Trigonal Pb3Ge13 from first principles

Pb3Ge13 was built from Sn3Ge13 (P3m1; itself made from Ge by substitution) by replacing Sn by Pb.

How was it computed?
PBE: plane-wave DFT, gave the structure
PET-OMat-S: machine-learned potential, relaxed for itself

Computing times, on virtual CPUs of a shared Intel Xeon (Granite Rapids) server
Method | k-points | One run
PBE | 9×9×1 | 4.2 min on 1 CPU
r2SCAN+SOC | 9×9×1 | 12 min on 4 CPUs
PET-OMat-S | n/a | under 1 s on 1 CPU
One run is the wall time to compute the 16-atom cell from scratch, at fixed geometry with those k-points, plus any analysis of its bands, orbitals and charges, which differs between methods.

The density of states is a broadened average over interpolated bands, and can be 20% or more from the value at the Fermi level itself.

Where are the atoms?
The crystal is trigonal (P3m1). Its primitive cell in extended XYZ format, in Å:
16
Lattice="4.2282 0 0 -2.1141 3.6617 0 0 0 28.1844" pbc="T T T"
Ge 0 2.441 5.558
Ge 0 2.441 8.034
Ge 0 2.441 12.745
Ge 0 2.441 1.448
Ge 2.114 1.221 4.773
Ge 0 0 11.973
Ge 2.114 1.221 2.231
Ge 0 2.441 19.949
Ge 0 2.441 22.441
Ge 2.114 1.221 19.165
Ge 0 0 23.224
Ge 0 0 25.732
Ge 2.114 1.221 16.653
Pb 0 0 9.166
Pb 0 2.441 26.871
Pb 0 2.441 15.514

What is known of its stability?
At 0 K, PBE finds no imaginary vibration at the zone centre. In PBE it is unstable against its elements.

What does the calculation predict?
Property | PBE | PET-OMat-S
Formation energy (eV/atom) | 0.161 | 0.151
Volume per atom (Å³) | 27.27 | 27.44
Bulk modulus (GPa) | n/a | 46
Density of states within 0.4 eV of E_F (states/eV per atom) | 0.18 | n/a
Highest phonon at Γ (cm⁻¹) | 252 | 253

It has no band gap in PBE.